Relaxed structures: LaGaBi2

In LaGaBi2, one Bi atom in 24 (next to 4 Bi and 4 La) was replaced by Ge, Sb or Te. All runs used one cell of 48 atoms, in which the atoms and the lattice relaxed.

LaGaBi2 (P6/mmm), relaxed in HSE06:
{"group": "P6/mmm", "cell": {"a": 13.662, "c": 4.371}, "sites": [["Bi", "1b", 0, 0, 0.5], ["Bi", "2d", "1/3", "2/3", 0.5], ["Bi", "3f", 0, 0.5, 0], ["Bi", "6k", 0, 0.3256, 0.5], ["Ga", "6j", 0, 0.1818, 0], ["La", "6l", 0.2261, 0.4523, 0]]}

Ge substituting for Bi (next to 4 Bi and 4 La) in LaGaBi2 (P6/mmm), 1 in 24, relaxed in r2SCAN:
{"group": "Cmmm", "cell": {"a": 13.621, "b": 23.688, "c": 8.764}, "sites": [["Bi", "2c", 0, 0.5, 0.5], ["Bi", "4e", 0.25, 0.25, 0], ["Bi", "4f", 0.25, 0.25, 0.5], ["Bi", "4k", 0, 0, 0.2509], ["Bi", "8n", 0, 0.3323, 0.2516], ["Bi", "8o", 0.1679, 0.5, 0.2444], ["Bi", "16r", 0.1633, 0.1617, 0.2493], ["Ga", "4g", 0.1822, 0, 0], ["Ga", "4h", 0.187, 0, 0.5], ["Ga", "8p", 0.0911, 0.0902, 0], ["Ga", "8q", 0.0911, 0.0892, 0.5], ["Ge", "2b", 0, 0.5, 0], ["La", "4i", 0, 0.2256, 0], ["La", "4j", 0, 0.2251, 0.5], ["La", "8p", 0.1557, 0.3888, 0], ["La", "8q", 0.1607, 0.3872, 0.5]]}

Ge substituting for Bi (next to 4 Bi and 4 La) in LaGaBi2 (P6/mmm), 1 in 24, relaxed in PBEsol:
{"group": "Cmmm", "cell": {"a": 13.408, "b": 23.328, "c": 8.706}, "sites": [["Bi", "2c", 0, 0.5, 0.5], ["Bi", "4e", 0.25, 0.25, 0], ["Bi", "4f", 0.25, 0.25, 0.5], ["Bi", "4k", 0, 0, 0.2509], ["Bi", "8n", 0, 0.332, 0.2516], ["Bi", "8o", 0.1665, 0.5, 0.2436], ["Bi", "16r", 0.1637, 0.1619, 0.2495], ["Ga", "4g", 0.1842, 0, 0], ["Ga", "4h", 0.1895, 0, 0.5], ["Ga", "8p", 0.0919, 0.0908, 0], ["Ga", "8q", 0.0919, 0.0897, 0.5], ["Ge", "2b", 0, 0.5, 0], ["La", "4i", 0, 0.225, 0], ["La", "4j", 0, 0.2245, 0.5], ["La", "8p", 0.1564, 0.3887, 0], ["La", "8q", 0.1609, 0.3874, 0.5]]}

Ge substituting for Bi (next to 4 Bi and 4 La) in LaGaBi2 (P6/mmm), 1 in 24, relaxed in HSE06:
{"group": "Cmmm", "cell": {"a": 13.59, "b": 23.635, "c": 8.728}, "sites": [["Bi", "2c", 0, 0.5, 0.5], ["Bi", "4e", 0.25, 0.25, 0], ["Bi", "4f", 0.25, 0.25, 0.5], ["Bi", "4k", 0, 0, 0.2509], ["Bi", "8n", 0, 0.3322, 0.2516], ["Bi", "8o", 0.1666, 0.5, 0.2443], ["Bi", "16r", 0.164, 0.1624, 0.2495], ["Ga", "4g", 0.1833, 0, 0], ["Ga", "4h", 0.1885, 0, 0.5], ["Ga", "8p", 0.0916, 0.0907, 0], ["Ga", "8q", 0.0916, 0.0896, 0.5], ["Ge", "2b", 0, 0.5, 0], ["La", "4i", 0, 0.2258, 0], ["La", "4j", 0, 0.2253, 0.5], ["La", "8p", 0.1555, 0.3886, 0], ["La", "8q", 0.1603, 0.3871, 0.5]]}

Sb substituting for Bi (next to 4 Bi and 4 La) in LaGaBi2 (P6/mmm), 1 in 24, relaxed in r2SCAN:
{"group": "Cmmm", "cell": {"a": 13.668, "b": 23.705, "c": 8.776}, "sites": [["Bi", "2c", 0, 0.5, 0.5], ["Bi", "4e", 0.25, 0.25, 0], ["Bi", "4f", 0.25, 0.25, 0.5], ["Bi", "4k", 0, 0, 0.2507], ["Bi", "8n", 0, 0.3331, 0.2504], ["Bi", "8o", 0.1737, 0.5, 0.2489], ["Bi", "16r", 0.1626, 0.162, 0.2495], ["Ga", "4g", 0.1814, 0, 0], ["Ga", "4h", 0.1815, 0, 0.5], ["Ga", "8p", 0.0906, 0.0903, 0], ["Ga", "8q", 0.0905, 0.0903, 0.5], ["La", "4i", 0, 0.2258, 0], ["La", "4j", 0, 0.2257, 0.5], ["La", "8p", 0.1593, 0.3879, 0], ["La", "8q", 0.161, 0.3871, 0.5], ["Sb", "2b", 0, 0.5, 0]]}

Sb substituting for Bi (next to 4 Bi and 4 La) in LaGaBi2 (P6/mmm), 1 in 24, relaxed in PBEsol:
{"group": "Cmmm", "cell": {"a": 13.459, "b": 23.343, "c": 8.716}, "sites": [["Bi", "2c", 0, 0.5, 0.5], ["Bi", "4e", 0.25, 0.25, 0], ["Bi", "4f", 0.25, 0.25, 0.5], ["Bi", "4k", 0, 0, 0.2506], ["Bi", "8n", 0, 0.3331, 0.2504], ["Bi", "8o", 0.1729, 0.5, 0.2487], ["Bi", "16r", 0.163, 0.1622, 0.2496], ["Ga", "4g", 0.183, 0, 0], ["Ga", "4h", 0.1836, 0, 0.5], ["Ga", "8p", 0.0914, 0.0911, 0], ["Ga", "8q", 0.0914, 0.091, 0.5], ["La", "4i", 0, 0.2255, 0], ["La", "4j", 0, 0.2254, 0.5], ["La", "8p", 0.1596, 0.3879, 0], ["La", "8q", 0.1613, 0.3873, 0.5], ["Sb", "2b", 0, 0.5, 0]]}

Sb substituting for Bi (next to 4 Bi and 4 La) in LaGaBi2 (P6/mmm), 1 in 24, relaxed in HSE06:
{"group": "Cmmm", "cell": {"a": 13.629, "b": 23.648, "c": 8.744}, "sites": [["Bi", "2c", 0, 0.5, 0.5], ["Bi", "4e", 0.25, 0.25, 0], ["Bi", "4f", 0.25, 0.25, 0.5], ["Bi", "4k", 0, 0, 0.2507], ["Bi", "8n", 0, 0.3331, 0.2504], ["Bi", "8o", 0.1724, 0.5, 0.2488], ["Bi", "16r", 0.1633, 0.1627, 0.2496], ["Ga", "4g", 0.1824, 0, 0], ["Ga", "4h", 0.1825, 0, 0.5], ["Ga", "8p", 0.0912, 0.0909, 0], ["Ga", "8q", 0.0911, 0.0909, 0.5], ["La", "4i", 0, 0.226, 0], ["La", "4j", 0, 0.2259, 0.5], ["La", "8p", 0.159, 0.3878, 0], ["La", "8q", 0.1607, 0.3871, 0.5], ["Sb", "2b", 0, 0.5, 0]]}

Te substituting for Bi (next to 4 Bi and 4 La) in LaGaBi2 (P6/mmm), 1 in 24, relaxed in r2SCAN:
{"group": "Cmmm", "cell": {"a": 13.682, "b": 23.705, "c": 8.776}, "sites": [["Bi", "2c", 0, 0.5, 0.5], ["Bi", "4e", 0.25, 0.25, 0], ["Bi", "4f", 0.25, 0.25, 0.5], ["Bi", "4k", 0, 0, 0.2487], ["Bi", "8n", 0, 0.334, 0.2493], ["Bi", "8o", 0.1792, 0.5, 0.2552], ["Bi", "16r", 0.1624, 0.1622, 0.2493], ["Ga", "4g", 0.1801, 0, 0], ["Ga", "4h", 0.1779, 0, 0.5], ["Ga", "8p", 0.0907, 0.0909, 0], ["Ga", "8q", 0.0903, 0.0915, 0.5], ["La", "4i", 0, 0.226, 0], ["La", "4j", 0, 0.2262, 0.5], ["La", "8p", 0.1607, 0.3886, 0], ["La", "8q", 0.1615, 0.387, 0.5], ["Te", "2b", 0, 0.5, 0]]}

Te substituting for Bi (next to 4 Bi and 4 La) in LaGaBi2 (P6/mmm), 1 in 24, relaxed in PBEsol:
{"group": "Cmmm", "cell": {"a": 13.475, "b": 23.353, "c": 8.711}, "sites": [["Bi", "2c", 0, 0.5, 0.5], ["Bi", "4e", 0.25, 0.25, 0], ["Bi", "4f", 0.25, 0.25, 0.5], ["Bi", "4k", 0, 0, 0.2494], ["Bi", "8n", 0, 0.3338, 0.2495], ["Bi", "8o", 0.1774, 0.5, 0.2539], ["Bi", "16r", 0.163, 0.1625, 0.2493], ["Ga", "4g", 0.1821, 0, 0], ["Ga", "4h", 0.1798, 0, 0.5], ["Ga", "8p", 0.0915, 0.0915, 0], ["Ga", "8q", 0.0912, 0.0922, 0.5], ["La", "4i", 0, 0.2255, 0], ["La", "4j", 0, 0.2259, 0.5], ["La", "8p", 0.1607, 0.3886, 0], ["La", "8q", 0.1618, 0.3872, 0.5], ["Te", "2b", 0, 0.5, 0]]}

Te substituting for Bi (next to 4 Bi and 4 La) in LaGaBi2 (P6/mmm), 1 in 24, relaxed in HSE06:
{"group": "Cmmm", "cell": {"a": 13.643, "b": 23.646, "c": 8.744}, "sites": [["Bi", "2c", 0, 0.5, 0.5], ["Bi", "4e", 0.25, 0.25, 0], ["Bi", "4f", 0.25, 0.25, 0.5], ["Bi", "4k", 0, 0, 0.2489], ["Bi", "8n", 0, 0.3339, 0.2493], ["Bi", "8o", 0.1776, 0.5, 0.2552], ["Bi", "16r", 0.1632, 0.1629, 0.2492], ["Ga", "4g", 0.1818, 0, 0], ["Ga", "4h", 0.1788, 0, 0.5], ["Ga", "8p", 0.0914, 0.0913, 0], ["Ga", "8q", 0.0909, 0.0922, 0.5], ["La", "4i", 0, 0.2261, 0], ["La", "4j", 0, 0.2264, 0.5], ["La", "8p", 0.1602, 0.3885, 0], ["La", "8q", 0.1612, 0.3869, 0.5], ["Te", "2b", 0, 0.5, 0]]}
